Relaxed structures: PtAuO2

A uniaxial stress strained PtAuO2 along [001]. Positive strain is tensile. Indices refer to the conventional cell of the ordered crystal (P2/m). The atoms and the rest of the lattice relaxed, so that the only stress is the imposed one.

PtAuO2 (P2/m), -1% uniaxial strain along [001], relaxed in r2SCAN (VASP):
{"group": "P2/m", "cell": {"a": 6.04, "b": 3.108, "c": 6.162, "beta": 101.88}, "sites": [["Au", "1a", 0, 0, 0], ["Au", "1c", 0, 0, 0.5], ["O", "2m", 0.2926, 0, 0.3977], ["O", "2n", 0.4105, 0.5, 0.7947], ["Pt", "1d", 0.5, 0, 0], ["Pt", "1h", 0.5, 0.5, 0.5]]}

PtAuO2 (P2/m), -1% uniaxial strain along [001], relaxed in PBEsol (VASP):
{"group": "P2/m", "cell": {"a": 6.012, "b": 3.094, "c": 6.103, "beta": 100.16}, "sites": [["Au", "1a", 0, 0, 0], ["Au", "1c", 0, 0, 0.5], ["O", "2m", 0.2957, 0, 0.4002], ["O", "2n", 0.4111, 0.5, 0.798], ["Pt", "1d", 0.5, 0, 0], ["Pt", "1h", 0.5, 0.5, 0.5]]}

PtAuO2 (P2/m), -2% uniaxial strain along [001], relaxed in r2SCAN (VASP):
{"group": "P2/m", "cell": {"a": 6.063, "b": 3.114, "c": 6.097, "beta": 100.68}, "sites": [["Au", "1a", 0, 0, 0], ["Au", "1c", 0, 0, 0.5], ["O", "2m", 0.2952, 0, 0.4006], ["O", "2n", 0.407, 0.5, 0.7967], ["Pt", "1d", 0.5, 0, 0], ["Pt", "1h", 0.5, 0.5, 0.5]]}

PtAuO2 (P2/m), -2% uniaxial strain along [001], relaxed in PBEsol (VASP):
{"group": "P2/m", "cell": {"a": 6.034, "b": 3.101, "c": 6.04, "beta": 99.11}, "sites": [["Au", "1a", 0, 0, 0], ["Au", "1c", 0, 0, 0.5], ["O", "2m", 0.2979, 0, 0.4028], ["O", "2n", 0.4077, 0.5, 0.8], ["Pt", "1d", 0.5, 0, 0], ["Pt", "1h", 0.5, 0.5, 0.5]]}

PtAuO2 (P2/m), -3% uniaxial strain along [001], relaxed in r2SCAN (VASP):
{"group": "P2/m", "cell": {"a": 6.033, "b": 3.119, "c": 6.086, "beta": 99.6}, "sites": [["Au", "1a", 0, 0, 0], ["Au", "1d", 0.5, 0, 0], ["O", "2m", 0.4033, 0, 0.2974], ["O", "2n", 0.2012, 0.5, 0.5965], ["Pt", "1c", 0, 0, 0.5], ["Pt", "1h", 0.5, 0.5, 0.5]]}

PtAuO2 (P2/m), -3% uniaxial strain along [001], relaxed in PBEsol (VASP):
{"group": "P2/m", "cell": {"a": 5.978, "b": 3.107, "c": 6.056, "beta": 98.15}, "sites": [["Au", "1a", 0, 0, 0], ["Au", "1d", 0.5, 0, 0], ["O", "2m", 0.4052, 0, 0.2997], ["O", "2n", 0.1979, 0.5, 0.5962], ["Pt", "1c", 0, 0, 0.5], ["Pt", "1h", 0.5, 0.5, 0.5]]}

PtAuO2 (P2/m), -3% uniaxial strain along [001], other dimensions held, relaxed in r2SCAN (VASP):
{"group": "P2/m", "cell": {"a": 6.009, "b": 3.102, "c": 6.046, "beta": 102.93}, "sites": [["Au", "1a", 0, 0, 0], ["Au", "1c", 0, 0, 0.5], ["O", "2m", 0.2903, 0, 0.3912], ["O", "2n", 0.3997, 0.5, 0.7922], ["Pt", "1d", 0.5, 0, 0], ["Pt", "1h", 0.5, 0.5, 0.5]]}

PtAuO2 (P2/m), -3% uniaxial strain along [001], other dimensions held, relaxed in PBEsol (VASP):
{"group": "P2/m", "cell": {"a": 5.981, "b": 3.087, "c": 5.986, "beta": 101.13}, "sites": [["Au", "1a", 0, 0, 0], ["Au", "1c", 0, 0, 0.5], ["O", "2m", 0.2937, 0, 0.3942], ["O", "2n", 0.3998, 0.5, 0.796], ["Pt", "1d", 0.5, 0, 0], ["Pt", "1h", 0.5, 0.5, 0.5]]}
